Relaxed structures: LaScNi10

One point defect at a time was put into LaScNi10: La-on-Ni antisite (site 1 of 5); Ni vacancy (site 2 of 5); B interstitial. The perfect cell has 24 atoms. Its lattice was held, and the atoms relaxed.

LaScNi10 (Pmmm), spin-polarized, relaxed in r2SCAN:
{"group": "Pmmm", "cell": {"a": 3.932, "b": 4.817, "c": 8.396}, "sites": [["La", "1a", 0, 0, 0], ["Ni", "1d", 0.5, 0, 0.5], ["Ni", "1f", 0.5, 0.5, 0], ["Ni", "2q", 0, 0, 0.3433], ["Ni", "2r", 0, 0.5, 0.1815], ["Ni", "4v", 0.5, 0.255, 0.2603], ["Sc", "1g", 0, 0.5, 0.5]]}

LaScNi10 (Pmmm), spin-polarized, relaxed in PBEsol:
{"group": "Pmmm", "cell": {"a": 3.919, "b": 4.782, "c": 8.332}, "sites": [["La", "1a", 0, 0, 0], ["Ni", "1d", 0.5, 0, 0.5], ["Ni", "1f", 0.5, 0.5, 0], ["Ni", "2q", 0, 0, 0.3427], ["Ni", "2r", 0, 0.5, 0.1803], ["Ni", "4v", 0.5, 0.2541, 0.2592], ["Sc", "1g", 0, 0.5, 0.5]]}

A neutral La-on-Ni antisite (site 1 of 5) in LaScNi10 (Pmmm), 24-atom cell, spin-polarized, relaxed in r2SCAN:
{"group": "Fmm2", "cell": {"a": 7.863, "b": 16.791, "c": 9.634}, "sites": [["La", "4a", 0, 0, 0.1182], ["La", "8b", 0.25, 0.25, 0.4897], ["Ni", "4a", 0, 0, 0.4815], ["Ni", "8c", 0, 0.1165, 0.6211], ["Ni", "8c", 0, 0.1175, 0.8667], ["Ni", "8c", 0, 0.1213, 0.3618], ["Ni", "8c", 0, 0.1461, 0.107], ["Ni", "8c", 0, 0.2439, 0.7501], ["Ni", "16e", 0.2477, 0.0817, 0.4972], ["Ni", "16e", 0.2497, 0.1561, 0.2429], ["Sc", "8d", 0.1879, 0, 0.7697]]}

A neutral La-on-Ni antisite (site 1 of 5) in LaScNi10 (Pmmm), 24-atom cell, spin-polarized, relaxed in PBEsol:
{"group": "Fmm2", "cell": {"a": 7.839, "b": 16.664, "c": 9.564}, "sites": [["La", "4a", 0, 0, 0.1207], ["La", "8b", 0.25, 0.25, 0.4901], ["Ni", "4a", 0, 0, 0.4819], ["Ni", "8c", 0, 0.1166, 0.8666], ["Ni", "8c", 0, 0.1175, 0.6199], ["Ni", "8c", 0, 0.1215, 0.3618], ["Ni", "8c", 0, 0.1469, 0.1061], ["Ni", "8c", 0, 0.2437, 0.7521], ["Ni", "16e", 0.2487, 0.0811, 0.4972], ["Ni", "16e", 0.2498, 0.1562, 0.2431], ["Sc", "8d", 0.1873, 0, 0.7676]]}

A neutral Ni vacancy (site 2 of 5) in LaScNi10 (Pmmm), 24-atom cell, spin-polarized, relaxed in r2SCAN:
{"group": "Fmmm", "cell": {"a": 7.863, "b": 9.634, "c": 16.791}, "sites": [["La", "8e", 0.25, 0.25, 0], ["Ni", "4a", 0, 0, 0], ["Ni", "8c", 0, 0.25, 0.25], ["Ni", "16j", 0.25, 0.25, 0.1706], ["Ni", "16m", 0, 0.1204, 0.3672], ["Ni", "16m", 0, 0.1239, 0.1287], ["Ni", "16n", 0.2496, 0, 0.4066], ["Sc", "8d", 0.25, 0, 0.25]]}

A neutral Ni vacancy (site 2 of 5) in LaScNi10 (Pmmm), 24-atom cell, spin-polarized, relaxed in PBEsol:
{"group": "Fmmm", "cell": {"a": 7.839, "b": 9.564, "c": 16.664}, "sites": [["La", "8e", 0.25, 0.25, 0], ["Ni", "4a", 0, 0, 0], ["Ni", "8c", 0, 0.25, 0.25], ["Ni", "16j", 0.25, 0.25, 0.1702], ["Ni", "16m", 0, 0.121, 0.3683], ["Ni", "16m", 0, 0.1239, 0.1284], ["Ni", "16n", 0.249, 0, 0.408], ["Sc", "8d", 0.25, 0, 0.25]]}

A neutral B interstitial in LaScNi10 (Pmmm), 24-atom cell, spin-polarized, relaxed in r2SCAN:
25
Lattice="-3.9317 4.8169 0 -3.9317 -4.8169 0 3.9317 0 8.3956" pbc="T T T"
Ni -5.898 2.232 0.005
Ni -3.799 -2.506 1.617
Ni -4.064 2.311 1.617
B -5.898 1.075 1.916
Ni -5.898 -1.155 2.003
Ni -1.966 -1.063 1.969
Ni -1.966 1.301 2.146
Ni -4.021 0.143 2.78
Ni 0.089 0.143 2.78
Ni -1.966 -2.724 3.609
Ni -1.966 -0.08 4.081
Sc -3.562 2.438 4.247
Sc -0.37 2.438 4.247
Ni -1.966 4.631 4.152
Ni -3.924 -0.029 5.438
Ni -0.008 -0.029 5.438
Ni -1.966 -3.639 6.079
Ni -1.966 -1.33 6.064
Ni -1.966 1.134 6.178
Ni -1.966 3.536 6.241
Ni -0.004 -2.49 6.871
Ni 0.004 2.327 6.871
La 0.006 -0.078 8.317
Ni 1.966 2.351 8.334
La -0.006 4.739 8.317

A neutral B interstitial in LaScNi10 (Pmmm), 24-atom cell, spin-polarized, relaxed in PBEsol:
25
Lattice="-3.9193 4.782 0 -3.9193 -4.782 0 3.9193 0 8.3319" pbc="T T T"
Ni -5.879 2.192 0.013
Ni -3.787 -2.482 1.605
Ni -4.051 2.3 1.605
Ni -1.96 -1.045 1.921
B -5.879 1.062 1.925
Ni -5.879 -1.138 1.963
Ni -1.96 1.295 2.129
Ni -4.003 0.128 2.752
Ni 0.084 0.128 2.752
Ni -1.96 -2.661 3.61
Ni -1.96 -0.081 4.044
Ni -1.96 4.613 4.104
Sc -3.537 2.411 4.216
Sc -0.382 2.411 4.216
Ni -3.913 -0.035 5.402
Ni -0.006 -0.035 5.402
Ni -1.96 -3.613 6.036
Ni -1.96 -1.314 6.031
Ni -1.96 1.123 6.134
Ni -1.96 3.519 6.2
Ni -0.002 -2.474 6.824
Ni 0.002 2.308 6.824
La 0.005 -0.078 8.248
La -0.005 4.704 8.248
Ni 1.96 2.323 8.267
